Crystal record: TaW7N8 (Fmm2)

This crystal was derived from TaNb7N8 (Fmm2; itself made from NbN by substitution) by replacing Nb by W.

How was it computed?
We optimised the atoms and lattice with plane-wave PBEsol in VASP, keeping the symmetry. For comparison we relaxed it with the machine-learned potential PET-OMat-S.

Computing times, on virtual CPUs of a shared server
Method | k-points | One run
PBEsol (VASP) | 7×7×7 | 2.9 min on 6 CPUs
LAK (VASP) | 7×7×7 | 3.8 min on 12 CPUs
PET-OMat-S | n/a | under 1 s on 1 CPU
One run is the wall time to compute the 16-atom cell from scratch, at fixed geometry with those k-points, plus any analysis of its bands, orbitals and charges, which differs between methods.

The density of states is a broadened average over interpolated bands, and can be 20% or more from the value at the Fermi level itself.

Where are the atoms?
{"space_group": "Fmm2 (No. 42)", "abc_angstrom": [5.713, 11.514, 9.89], "angles": [90, 90, 90], "sites": [["N", "16e", 0.2504, 0.1253, 0.292], ["N", "8c", 0, 0.3754, 0.0411], ["N", "8c", 0, 0.1254, 0.0414], ["W", "4a", 0, 0, 0.7081], ["W", "8c", 0, 0.2505, 0.2066], ["W", "8d", 0.2512, 0, 0.4588], ["W", "8b", 0.25, 0.25, 0.4599], ["Ta", "4a", 0, 0, 0.2082]]}

What does the calculation predict?
Property | PBEsol | PET-OMat-S
Formation energy (eV/atom) | −0.432 | −0.340
Volume per atom (Å³) | 10.16 | 10.45
Bulk modulus (GPa) | n/a | 359
Density of states within 0.4 eV of E_F (states/eV per atom) | 0.47 | n/a

It has no band gap in PBEsol, and the states at the Fermi level are mainly W d. Local-orbital LDA in the program SIESTA disagrees on the formation energy, giving −0.862 eV/atom.

What is known of its stability?
At 0 K, PET-OMat-S finds no imaginary vibration in a supercell of 64 atoms.